Relaxed structures: Hf3Zr3N4

In Hf3Zr3N4, a fraction x of the Hf atoms was replaced by Ti. Every composition used one cell of 10 atoms with 3 of these sites, and the atoms and the lattice relaxed.

Hf3Zr3N4 (Cm), relaxed in PBEsol (VASP):
{"group": "Cm", "cell": {"a": 15.772, "b": 3.215, "c": 5.495, "beta": 93.8}, "sites": [["Hf", "2a", 0.1684, 0.5, 0.9136], ["Hf", "2a", 0.3339, 0, 0.1108], ["Hf", "2a", 0.4985, 0.5, 0.9778], ["N", "2a", 0.2452, 0, 0.7672], ["N", "2a", 0.2465, 0.5, 0.2538], ["N", "2a", 0.419, 0.5, 0.2844], ["N", "2a", 0.4206, 0, 0.8021], ["Zr", "2a", 0.1669, 0, 0.4137], ["Zr", "2a", 0.3344, 0.5, 0.6095], ["Zr", "2a", 0.4999, 0, 0.4783]]}

Hf3Zr3N4 (Cm), relaxed in PW91 (SIESTA):
{"group": "Cm", "cell": {"a": 16.063, "b": 3.231, "c": 5.57, "beta": 95.69}, "sites": [["Hf", "2a", 0.1658, 0.5, 0.889], ["Hf", "2a", 0.3327, 0, 0.1021], ["Hf", "2a", 0.4999, 0.5, 0.0064], ["N", "2a", 0.0798, 0.5, 0.1897], ["N", "2a", 0.0814, 0, 0.7074], ["N", "2a", 0.2538, 0, 0.754], ["N", "2a", 0.2548, 0.5, 0.2418], ["Zr", "2a", 0.1652, 0, 0.3904], ["Zr", "2a", 0.334, 0.5, 0.6022], ["Zr", "2a", 0.4994, 0, 0.5061]]}

Hf2TiZr3N4 (Cm), relaxed in PW91 (SIESTA):
{"group": "Cm", "cell": {"a": 15.741, "b": 3.227, "c": 5.511, "beta": 92.9}, "sites": [["Hf", "2a", 0.1631, 0.5, 0.9248], ["Hf", "2a", 0.3346, 0, 0.1078], ["N", "2a", 0.2445, 0, 0.7724], ["N", "2a", 0.2465, 0.5, 0.2555], ["N", "2a", 0.4226, 0.5, 0.2761], ["N", "2a", 0.4256, 0, 0.8015], ["Ti", "2a", 0.4931, 0.5, 0.9697], ["Zr", "2a", 0.0013, 0.5, 0.4704], ["Zr", "2a", 0.167, 0, 0.424], ["Zr", "2a", 0.335, 0.5, 0.6091]]}

HfTi2Zr3N4 (Cm), relaxed in PW91 (SIESTA):
{"group": "Cm", "cell": {"a": 15.573, "b": 3.198, "c": 5.451, "beta": 92.92}, "sites": [["Hf", "2a", 0.0015, 0, 0.0739], ["N", "2a", 0.2422, 0, 0.1959], ["N", "2a", 0.2466, 0.5, 0.7254], ["N", "2a", 0.4179, 0.5, 0.7455], ["N", "2a", 0.4201, 0, 0.2252], ["Ti", "2a", 0.1764, 0.5, 0.0271], ["Ti", "2a", 0.3321, 0, 0.8924], ["Zr", "2a", 0.1659, 0, 0.5335], ["Zr", "2a", 0.3318, 0.5, 0.3912], ["Zr", "2a", 0.4987, 0, 0.5789]]}

Ti3Zr3N4 (Cm), relaxed in PW91 (SIESTA):
{"group": "Cm", "cell": {"a": 15.721, "b": 3.123, "c": 5.442, "beta": 99.11}, "sites": [["N", "2a", 0.2448, 0, 0.7495], ["N", "2a", 0.2452, 0.5, 0.2266], ["N", "2a", 0.4168, 0.5, 0.3014], ["N", "2a", 0.4254, 0, 0.8318], ["Ti", "2a", 0.1764, 0.5, 0.874], ["Ti", "2a", 0.334, 0, 0.1126], ["Ti", "2a", 0.4903, 0.5, 0.0223], ["Zr", "2a", 0.0028, 0.5, 0.5153], ["Zr", "2a", 0.1634, 0, 0.3679], ["Zr", "2a", 0.3342, 0.5, 0.6097]]}
